Relaxed structures: KCuH3

One point defect at a time was put into KCuH3: H vacancy (1-fold site); Cu vacancy; C interstitial. The perfect cell has 30 atoms. Its lattice was held, and the atoms relaxed.

KCuH3 (I4/mcm), relaxed in r2SCAN (VASP):
{"group": "I4/mcm", "cell": {"a": 5.8, "c": 6.925}, "sites": [["Cu", "4d", 0, 0.5, 0], ["H", "4b", 0, 0.5, 0.25], ["H", "8h", 0.1899, 0.3101, 0], ["K", "4a", 0, 0, 0.25]]}

A neutral H vacancy (1-fold site) in KCuH3 (I4/mcm), 30-atom cell, relaxed in r2SCAN (VASP):
{"group": "Fmm2", "cell": {"a": 8.203, "b": 20.774, "c": 8.203}, "sites": [["Cu", "4a", 0, 0, 0.1371], ["Cu", "4a", 0, 0, 0.7095], ["Cu", "8c", 0, 0.1656, 0.6644], ["Cu", "8c", 0, 0.1668, 0.1642], ["H", "4a", 0, 0, 0.9149], ["H", "8c", 0, 0.0769, 0.6547], ["H", "8c", 0, 0.0839, 0.1645], ["H", "8c", 0, 0.1679, 0.975], ["H", "8c", 0, 0.169, 0.3531], ["H", "8c", 0, 0.2491, 0.1649], ["H", "8d", 0.1907, 0, 0.1648], ["H", "16e", 0.1907, 0.1678, 0.6646], ["K", "8b", 0.25, 0.25, 0.4145], ["K", "16e", 0.2446, 0.0835, 0.4155]]}

A neutral H vacancy (1-fold site) in KCuH3 (I4/mcm), 30-atom cell, relaxed in PBE (VASP):
{"group": "Fmm2", "cell": {"a": 8.332, "b": 21.067, "c": 8.332}, "sites": [["Cu", "4a", 0, 0, 0.1966], ["Cu", "4a", 0, 0, 0.6237], ["Cu", "8c", 0, 0.1657, 0.6691], ["Cu", "8c", 0, 0.1668, 0.1693], ["H", "4a", 0, 0, 0.4186], ["H", "8c", 0, 0.0766, 0.6784], ["H", "8c", 0, 0.0839, 0.1689], ["H", "8c", 0, 0.168, 0.3571], ["H", "8c", 0, 0.169, 0.9815], ["H", "8c", 0, 0.2488, 0.1685], ["H", "8d", 0.1894, 0, 0.1688], ["H", "16e", 0.1893, 0.1678, 0.6687], ["K", "8b", 0.25, 0.25, 0.4189], ["K", "16e", 0.2448, 0.0834, 0.9175]]}

A neutral Cu vacancy in KCuH3 (I4/mcm), 30-atom cell, relaxed in r2SCAN (VASP):
{"group": "Fmmm", "cell": {"a": 8.203, "b": 8.203, "c": 20.774}, "sites": [["Cu", "4a", 0, 0, 0], ["Cu", "8i", 0, 0, 0.1693], ["Cu", "8i", 0, 0, 0.3319], ["H", "8g", 0.1841, 0, 0], ["H", "8h", 0, 0.1842, 0], ["H", "8i", 0, 0, 0.0907], ["H", "8i", 0, 0, 0.2522], ["H", "8i", 0, 0, 0.4081], ["H", "16m", 0, 0.1902, 0.329], ["H", "16n", 0.1901, 0, 0.1708], ["K", "8f", 0.25, 0.25, 0.25], ["K", "16j", 0.25, 0.25, 0.0851]]}

A neutral Cu vacancy in KCuH3 (I4/mcm), 30-atom cell, relaxed in PBE (VASP):
{"group": "Fmmm", "cell": {"a": 8.332, "b": 8.332, "c": 21.067}, "sites": [["Cu", "4a", 0, 0, 0], ["Cu", "8i", 0, 0, 0.1693], ["Cu", "8i", 0, 0, 0.3319], ["H", "8g", 0.1834, 0, 0], ["H", "8h", 0, 0.1835, 0], ["H", "8i", 0, 0, 0.0905], ["H", "8i", 0, 0, 0.2525], ["H", "8i", 0, 0, 0.4078], ["H", "16m", 0, 0.1891, 0.3289], ["H", "16n", 0.189, 0, 0.1709], ["K", "8f", 0.25, 0.25, 0.25], ["K", "16j", 0.25, 0.25, 0.0852]]}

A neutral C interstitial in KCuH3 (I4/mcm), 30-atom cell, relaxed in r2SCAN (VASP):
31
Lattice="0 5.8001 0 5.8001 0 0 -2.9001 -2.9001 -10.3869" pbc="T T T"
Cu -0.1 -2.508 -10.317
K -0.156 0.459 -8.911
K 2.716 2.863 -8.661
H 2.852 0.061 -8.535
C -0.221 -2.303 -8.265
H -1.113 -1.661 -8.202
H 0.609 -1.621 -8.024
Cu 2.845 0.201 -6.899
H -1.733 1.219 -6.859
H 2.119 -1.127 -6.82
H 1.36 1.298 -6.754
Cu -0.003 2.289 -6.743
K -0.023 -0.427 -5.293
H 2.962 0.075 -5.304
K 2.829 2.922 -5.16
H -0.171 2.53 -5.109
Cu 2.961 0.208 -3.45
H 1.698 1.151 -3.48
Cu -0.16 2.573 -3.469
H 4.458 1.533 -3.388
H 0.854 3.727 -3.43
H 3.906 4.769 -3.44
H -0.196 2.696 -1.852
K -0.037 -0.118 -1.754
K 2.739 3.079 -1.767
H 2.9 0.243 -1.531
H 0.991 1.78 -0.088
H 4.64 3.991 -0.123
H 3.994 1.393 -0.012
Cu 5.595 2.773 -0.049
H 1.748 5.085 -0.017

A neutral C interstitial in KCuH3 (I4/mcm), 30-atom cell, relaxed in PBE (VASP):
31
Lattice="0 5.8913 0 5.8913 0 0 -2.9456 -2.9456 -10.5335" pbc="T T T"
Cu -0.103 -2.562 -10.45
K -0.168 0.463 -9.028
K 2.762 2.904 -8.785
H 2.891 0.064 -8.644
C -0.22 -2.337 -8.383
H -1.127 -1.706 -8.316
H 0.61 -1.644 -8.147
Cu 2.881 0.204 -6.998
H -1.781 1.232 -6.964
H 2.144 -1.139 -6.916
Cu 0.026 2.345 -6.85
H 1.375 1.315 -6.835
K -0.021 -0.412 -5.359
H 3.012 0.075 -5.389
H -0.169 2.572 -5.186
K 2.879 2.964 -5.242
Cu 3.017 0.207 -3.499
H 1.755 1.17 -3.523
Cu -0.165 2.625 -3.525
H 0.867 3.785 -3.484
H 3.974 4.849 -3.486
H 4.541 1.565 -3.438
H -0.199 2.741 -1.892
K -0.037 -0.114 -1.776
K 2.784 3.115 -1.798
H 2.947 0.241 -1.531
H 0.99 1.816 -0.087
Cu 5.68 2.825 -0.057
H 4.704 4.046 -0.126
H 4.041 1.399 -0.008
H 1.772 5.16 -0.013
